Relaxed structures: USb

Films of USb with (001) faces were cut to different thicknesses. Each has the bulk's composition, and bare surfaces. The in-plane lattice was held at the bulk's, and all atoms relaxed.

USb (Fm-3m), spin-polarized, relaxed in LDA:
{"group": "Fm-3m", "cell": {"a": 6.04}, "sites": [["Sb", "4b", 0, 0, 0.5], ["U", "4a", 0, 0, 0]]}

The (001) surface of USb (Fm-3m), 9.1 Å film, spin-polarized, relaxed in PBEsol:
6
Lattice="4.3082 0 0 0 4.3082 0 0 0 19.091" pbc="T T F"
Sb 0 0 6.336
U 2.154 2.154 6.635
U 0 0 9.545
Sb 2.154 2.154 9.545
U 2.154 2.154 12.456
Sb 0 0 12.755

The (001) surface of USb (Fm-3m), 9.1 Å film, spin-polarized, relaxed in LDA:
6
Lattice="4.271 0 0 0 4.271 0 0 0 19.091" pbc="T T F"
Sb 0 0 6.358
U 2.136 2.136 6.655
U 0 0 9.545
Sb 2.136 2.136 9.545
U 2.136 2.136 12.435
Sb 0 0 12.733

The (001) surface of USb (Fm-3m), 12.2 Å film, spin-polarized, relaxed in PBEsol:
8
Lattice="4.3082 0 0 0 4.3082 0 0 0 22.1365" pbc="T T F"
Sb 0 0 6.194
U 2.154 2.154 6.816
U 0 0 9.286
Sb 2.154 2.154 9.789
Sb 0 0 12.347
U 2.154 2.154 12.85
U 0 0 15.321
Sb 2.154 2.154 15.942

The (001) surface of USb (Fm-3m), 12.2 Å film, spin-polarized, relaxed in LDA:
8
Lattice="4.271 0 0 0 4.271 0 0 0 22.1365" pbc="T T F"
Sb 0 0 6.239
U 2.136 2.136 6.845
U 0 0 9.318
Sb 2.136 2.136 9.795
Sb 0 0 12.342
U 2.136 2.136 12.819
U 0 0 15.292
Sb 2.136 2.136 15.898

The (001) surface of USb (Fm-3m), 12.2 Å film, spin-polarized, relaxed in r2SCAN (doubtful: the run may have ended in a false, metastable or unconverged electronic or spin state):
8
Lattice="4.5045 0 0 0 4.5045 0 0 0 22.1365" pbc="T T F"
Sb 0 0 6.237
U 2.252 2.252 6.526
U 0 0 9.414
Sb 2.252 2.252 9.581
Sb 0 0 12.555
U 2.252 2.252 12.722
U 0 0 15.61
Sb 2.252 2.252 15.9

The (001) surface of USb (Fm-3m), 15.2 Å film, spin-polarized, relaxed in PBEsol:
10
Lattice="4.3082 0 0 0 4.3082 0 0 0 25.182" pbc="T T F"
Sb 0 0 6.28
U 2.154 2.154 6.685
U 0 0 9.453
Sb 2.154 2.154 9.617
Sb 0 0 12.591
U 2.154 2.154 12.591
Sb 2.154 2.154 15.565
U 0 0 15.729
U 2.154 2.154 18.497
Sb 0 0 18.902

The (001) surface of USb (Fm-3m), 15.2 Å film, spin-polarized, relaxed in LDA:
10
Lattice="4.271 0 0 0 4.271 0 0 0 25.182" pbc="T T F"
Sb 0 0 6.331
U 2.136 2.136 6.729
U 0 0 9.482
Sb 2.136 2.136 9.641
Sb 0 0 12.591
U 2.136 2.136 12.591
Sb 2.136 2.136 15.541
U 0 0 15.7
U 2.136 2.136 18.453
Sb 0 0 18.851

The (001) surface of USb (Fm-3m), 15.2 Å film, spin-polarized, relaxed in r2SCAN:
10
Lattice="4.5045 0 0 0 4.5045 0 0 0 25.182" pbc="T T F"
Sb 0 0 6.12
U 2.252 2.252 6.369
U 0 0 9.37
Sb 2.252 2.252 9.427
Sb 0 0 12.591
U 2.252 2.252 12.591
U 0 0 15.812
Sb 2.252 2.252 15.755
U 2.252 2.252 18.813
Sb 0 0 19.062

The (001) surface of USb (Fm-3m), 18.3 Å film, spin-polarized, relaxed in PBEsol:
12
Lattice="4.3082 0 0 0 4.3082 0 0 0 28.2275" pbc="T T F"
Sb 0 0 6.21
U 2.154 2.154 6.798
U 0 0 9.315
Sb 2.154 2.154 9.764
Sb 0 0 12.397
U 2.154 2.154 12.797
U 0 0 15.431
Sb 2.154 2.154 15.831
Sb 0 0 18.463
U 2.154 2.154 18.913
U 0 0 21.429
Sb 2.154 2.154 22.018

The (001) surface of USb (Fm-3m), 18.3 Å film, spin-polarized, relaxed in LDA:
12
Lattice="4.271 0 0 0 4.271 0 0 0 28.2275" pbc="T T F"
Sb 0 0 6.29
U 2.136 2.136 6.841
U 0 0 9.384
Sb 2.136 2.136 9.782
Sb 0 0 12.435
U 2.136 2.136 12.776
U 0 0 15.451
Sb 2.136 2.136 15.792
Sb 0 0 18.446
U 2.136 2.136 18.844
U 0 0 21.386
Sb 2.136 2.136 21.937
